Relaxed structures: PdCu

In PdCu, one Pd atom in 16 was replaced by Si or Ti. All runs used one cell of 32 atoms, in which the atoms and the lattice relaxed.

PdCu (Pm-3m), relaxed in r2SCAN+D3(BJ):
{"group": "Pm-3m", "cell": {"a": 2.96}, "sites": [["Cu", "1b", 0.5, 0.5, 0.5], ["Pd", "1a", 0, 0, 0]]}

Si substituting for Pd in PdCu (Pm-3m), 1 in 16, relaxed in r2SCAN:
{"group": "Fm-3m", "cell": {"a": 11.885}, "sites": [["Cu", "32f", 0.1215, 0.1215, 0.1215], ["Cu", "32f", 0.1251, 0.1251, 0.3749], ["Pd", "4b", 0, 0, 0.5], ["Pd", "8c", 0.25, 0.25, 0.25], ["Pd", "24d", 0, 0.25, 0.25], ["Pd", "24e", 0, 0, 0.2499], ["Si", "4a", 0, 0, 0]]}

Si substituting for Pd in PdCu (Pm-3m), 1 in 16, relaxed in PBEsol:
{"group": "Fm-3m", "cell": {"a": 11.817}, "sites": [["Cu", "32f", 0.1217, 0.1217, 0.1217], ["Cu", "32f", 0.1252, 0.1252, 0.3748], ["Pd", "4b", 0, 0, 0.5], ["Pd", "8c", 0.25, 0.25, 0.25], ["Pd", "24d", 0, 0.25, 0.25], ["Pd", "24e", 0, 0, 0.2502], ["Si", "4a", 0, 0, 0]]}

Si substituting for Pd in PdCu (Pm-3m), 1 in 16, relaxed in r2SCAN+D3(BJ):
{"group": "Fm-3m", "cell": {"a": 11.805}, "sites": [["Cu", "32f", 0.1215, 0.1215, 0.1215], ["Cu", "32f", 0.1251, 0.1251, 0.3749], ["Pd", "4b", 0, 0, 0.5], ["Pd", "8c", 0.25, 0.25, 0.25], ["Pd", "24d", 0, 0.25, 0.25], ["Pd", "24e", 0, 0, 0.2499], ["Si", "4a", 0, 0, 0]]}

Si substituting for Pd in PdCu (Pm-3m), 1 in 16, relaxed in HSE06:
{"group": "Fm-3m", "cell": {"a": 11.962}, "sites": [["Cu", "32f", 0.1224, 0.1224, 0.1224], ["Cu", "32f", 0.1247, 0.1247, 0.3753], ["Pd", "4b", 0, 0, 0.5], ["Pd", "8c", 0.25, 0.25, 0.25], ["Pd", "24d", 0, 0.25, 0.25], ["Pd", "24e", 0, 0, 0.2481], ["Si", "4a", 0, 0, 0]]}

Ti substituting for Pd in PdCu (Pm-3m), 1 in 16, relaxed in r2SCAN:
{"group": "Fm-3m", "cell": {"a": 11.92}, "sites": [["Cu", "32f", 0.1244, 0.1244, 0.3756], ["Cu", "32f", 0.1258, 0.1258, 0.1258], ["Pd", "4b", 0, 0, 0.5], ["Pd", "8c", 0.25, 0.25, 0.25], ["Pd", "24d", 0, 0.25, 0.25], ["Pd", "24e", 0, 0, 0.2454], ["Ti", "4a", 0, 0, 0]]}

Ti substituting for Pd in PdCu (Pm-3m), 1 in 16, relaxed in PBEsol:
{"group": "Fm-3m", "cell": {"a": 11.85}, "sites": [["Cu", "32f", 0.1245, 0.1245, 0.3755], ["Cu", "32f", 0.1257, 0.1257, 0.1257], ["Pd", "4b", 0, 0, 0.5], ["Pd", "8c", 0.25, 0.25, 0.25], ["Pd", "24d", 0, 0.25, 0.25], ["Pd", "24e", 0, 0, 0.246], ["Ti", "4a", 0, 0, 0]]}

Ti substituting for Pd in PdCu (Pm-3m), 1 in 16, relaxed in r2SCAN+D3(BJ):
{"group": "Fm-3m", "cell": {"a": 11.84}, "sites": [["Cu", "32f", 0.1245, 0.1245, 0.3755], ["Cu", "32f", 0.1257, 0.1257, 0.1257], ["Pd", "4b", 0, 0, 0.5], ["Pd", "8c", 0.25, 0.25, 0.25], ["Pd", "24d", 0, 0.25, 0.25], ["Pd", "24e", 0, 0, 0.2458], ["Ti", "4a", 0, 0, 0]]}

Ti substituting for Pd in PdCu (Pm-3m), 1 in 16, relaxed in HSE06:
{"group": "Fm-3m", "cell": {"a": 11.996}, "sites": [["Cu", "32f", 0.1243, 0.1243, 0.3757], ["Cu", "32f", 0.1264, 0.1264, 0.1264], ["Pd", "4b", 0, 0, 0.5], ["Pd", "8c", 0.25, 0.25, 0.25], ["Pd", "24d", 0, 0.25, 0.25], ["Pd", "24e", 0, 0, 0.243], ["Ti", "4a", 0, 0, 0]]}
